Crystal record: Mn2FeV2O8 (Cmce)

The starting structure is that of Mn3V2O8 (Cmce), with the Mn on one of its sites replaced by Fe.

Method
VASP relaxed the atoms and the lattice in PBE+U, with PBE PAW potentials (O, V_pv, Mn_pv, Fe_pv), a 520 eV cutoff, Gaussian smearing of 0.05 eV, U = 3.25 eV on V d, U = 3.9 eV on Mn d, U = 5.3 eV on Fe d and 4×4×3 k-points along the computed cell's own vectors. r2SCAN was run once at that geometry, with no U, from the same starting spins. The spins are collinear and spin–orbit coupling is left out, so no moment has an orbital part. An atom's moment is the part within a sphere round it, so the atoms' moments needn't add up to the cell's. In a test, such moments on V to Ni lay typically 0.2 to 0.4 μB from measured ordered moments. In a test, a search of spin orders like the one below ended with antiparallel spins for three in four known antiferromagnets, and with parallel ones for seven in eight ferromagnets.

Computing times, on virtual CPUs of a shared Intel Xeon server
Method | k-points | Work | Runs | Total CPU time
PBE+U (VASP) | 4×4×3 | 1 cell of 26 atoms, relaxed | 6 | 7 h
r2SCAN (VASP) | 4×4×3 | 1 cell of 26 atoms, fixed geometry | 1 | 3.5 h
A total includes any relaxation, mostly from another method's geometry, and further runs for band edges, spin states, other properties or references, whose cells and meshes can differ.

The PBE+U formation energy is against the pure elements, each relaxed by the same method but with no U on V, Mn or Fe. It includes the fitted corrections of Wang et al. (2021) that the Materials Project uses: −0.687 eV for each O, −1.700 eV for each V, −1.668 eV for each Mn and −2.256 eV for each Fe. In a test on known compounds, such values lay typically 0.05 eV per atom from measured enthalpies, and over 0.18 in one case of ten. It doesn't show whether the crystal is stable against other compounds.

Structure
The crystal is orthorhombic (Cmce). Its 26-atom cell in POSCAR format:
Mn2FeV2O8
1.0
3.1398 -5.9929 0
3.1398 5.9929 0
0 0 8.5342
O V Mn Fe
16 4 4 2
Direct
0.3406 0.1103 0.5028
0.1103 0.3406 0.4972
0.1594 0.3897 0.0028
0.3897 0.1594 0.9972
0.6594 0.8897 0.4972
0.8897 0.6594 0.5028
0.8406 0.6103 0.9972
0.6103 0.8406 0.0028
0.502 0.498 0.745
0.498 0.502 0.255
0.7459 0.2541 0.7762
0.2541 0.7459 0.2238
0.7541 0.2459 0.2762
0.998 0.002 0.245
0.002 0.998 0.755
0.2459 0.7541 0.7238
0.1197 0.8803 0.6205
0.8803 0.1197 0.3795
0.3803 0.6197 0.1205
0.6197 0.3803 0.8795
0.3871 0.1129 0.25
0.1129 0.3871 0.75
0.8871 0.6129 0.25
0.6129 0.8871 0.75
0.5 0.5 0.5
0 0 0

Spin moments in μB, in the same order of atoms:
PBE+U: 0.00 0.00 −0.01 −0.01 0.01 0.01 0.00 0.00 0.01 0.01 0.00 0.00 0.00 −0.01 −0.01 0.00 0.03 0.03 −0.03 −0.03 4.57 4.57 −4.57 −4.57 3.73 −3.73
r2SCAN: 0.02 0.02 −0.02 −0.02 0.02 0.02 −0.02 −0.02 0.03 0.03 0.01 0.01 −0.01 −0.03 −0.03 −0.01 0.02 0.02 −0.02 −0.02 4.45 4.45 −4.45 −4.45 3.63 −3.63

Results
Net spin moment of the 26-atom cell: PBE+U gives 0.00 μB, r2SCAN gives 0.00 μB
Formation energy: PBE+U gives −2.202 eV/atom
Volume: PBE+U gives 12.35 Å³ per atom

In PBE+U the state given has antiparallel spins that cancel, and a gap at the computed k-points. Its spins started with sizes of 5 μB on Mn and 5 μB on Fe. The crystal was first relaxed from a start with parallel spins, and two other patterns of signs were then tried at that geometry. The lower lay 9 meV per atom of Fe or Mn below the first state, so it was relaxed in its turn and is the one given. The first had parallel spins, with a net moment of 28.00 μB for this cell. So small a difference leaves the true order open. The relaxation kept the symmetry of the atoms and their starting spins. Any distortions of under 0.02 Å were then averaged out.